Relaxed structures: CaPd4Bi2

Films of CaPd4Bi2 with (100) faces were cut to different thicknesses. Each has the bulk's composition, and bare surfaces. Indices refer to the conventional cell of the ordered crystal (P42/mnm). The in-plane lattice was held at the bulk's, and all atoms relaxed.

CaPd4Bi2 (P42/mnm), relaxed in PBEsol:
{"group": "P4_2/mnm", "cell": {"a": 8.008, "c": 4.4}, "sites": [["Bi", "4f", 0.2121, 0.7879, 0.5], ["Ca", "2a", 0, 0, 0], ["Pd", "8i", 0.1011, 0.3617, 0.5]]}

The (100) surface of CaPd4Bi2 (P42/mnm), 4.0 Å film, relaxed in r2SCAN:
7
Lattice="8.1221 0 0 0 4.4008 0 0 0 16.3966" pbc="T T F"
Bi 5.97 0 6.406
Pd 7.236 2.2 7.237
Pd 1.152 0 7.489
Ca 4.061 2.2 8.198
Pd 6.97 0 8.907
Pd 0.886 2.2 9.16
Bi 2.152 0 9.991

The (100) surface of CaPd4Bi2 (P42/mnm), 4.0 Å film, relaxed in PBEsol:
7
Lattice="8.0081 0 0 0 4.4004 0 0 0 16.3966" pbc="T T F"
Bi 5.897 0 6.426
Pd 7.143 2.2 7.243
Pd 1.121 0 7.48
Ca 4.004 2.2 8.198
Pd 6.887 0 8.917
Pd 0.865 2.2 9.153
Bi 2.111 0 9.971

The (100) surface of CaPd4Bi2 (P42/mnm), 8.0 Å film, relaxed in r2SCAN:
14
Lattice="8.1221 0 0 0 4.4008 0 0 0 20.4005" pbc="T T F"
Bi 6.643 0 6.203
Ca 4.097 2.2 7.559
Pd 7.086 2.2 7.742
Pd 0.464 0 8.116
Pd 5.575 0 8.734
Pd 1.592 2.2 8.965
Bi 2.969 0 9.874
Bi 7.03 2.2 10.526
Pd 5.653 0 11.435
Pd 1.514 2.2 11.666
Pd 4.525 2.2 12.284
Pd 3.025 0 12.659
Ca 0.036 0 12.842
Bi 2.582 2.2 14.197

The (100) surface of CaPd4Bi2 (P42/mnm), 8.0 Å film, relaxed in PBEsol:
14
Lattice="8.0081 0 0 0 4.4004 0 0 0 20.4005" pbc="T T F"
Bi 6.576 0 6.24
Ca 4.049 2.2 7.607
Pd 6.993 2.2 7.738
Pd 0.385 0 8.3
Pd 5.514 0 8.759
Pd 1.577 2.2 8.966
Bi 2.934 0 9.909
Bi 6.938 2.2 10.492
Pd 5.581 0 11.434
Pd 1.51 2.2 11.642
Pd 4.389 2.2 12.101
Pd 2.989 0 12.662
Ca 0.045 0 12.793
Bi 2.572 2.2 14.161

The (100) surface of CaPd4Bi2 (P42/mnm), 12.0 Å film, relaxed in r2SCAN:
21
Lattice="8.1221 0 0 0 4.4008 0 0 0 24.4044" pbc="T T F"
Bi 6.492 0 6.025
Ca 3.648 2.2 7.539
Pd 6.775 2.2 7.516
Pd 0.077 0 8.259
Pd 5.216 0 8.493
Pd 0.803 2.2 9.636
Bi 2.534 0 9.756
Bi 6.231 2.2 10.217
Pd 5.013 0 11.255
Pd 2.915 2.2 11.414
Ca 0 0 12.202
Pd 5.207 2.2 12.99
Pd 3.109 0 13.149
Bi 1.891 2.2 14.187
Bi 5.588 0 14.648
Pd 7.32 2.2 14.769
Pd 2.906 0 15.911
Pd 8.045 0 16.146
Pd 1.347 2.2 16.888
Ca 4.474 2.2 16.865
Bi 1.63 0 18.379

The (100) surface of CaPd4Bi2 (P42/mnm), 12.0 Å film, relaxed in PBEsol:
21
Lattice="8.0081 0 0 0 4.4004 0 0 0 24.4044" pbc="T T F"
Bi 6.455 0 6.072
Pd 6.687 2.2 7.545
Ca 3.573 2.2 7.603
Pd 0.052 0 8.339
Pd 5.156 0 8.519
Pd 0.805 2.2 9.637
Bi 2.516 0 9.789
Bi 6.131 2.2 10.223
Pd 4.956 0 11.274
Pd 2.88 2.2 11.421
Ca 0 0 12.202
Pd 5.128 2.2 12.984
Pd 3.052 0 13.13
Bi 1.877 2.2 14.181
Bi 5.492 0 14.616
Pd 7.203 2.2 14.768
Pd 2.852 0 15.886
Pd 7.956 0 16.065
Ca 4.435 2.2 16.802
Pd 1.321 2.2 16.859
Bi 1.553 0 18.332
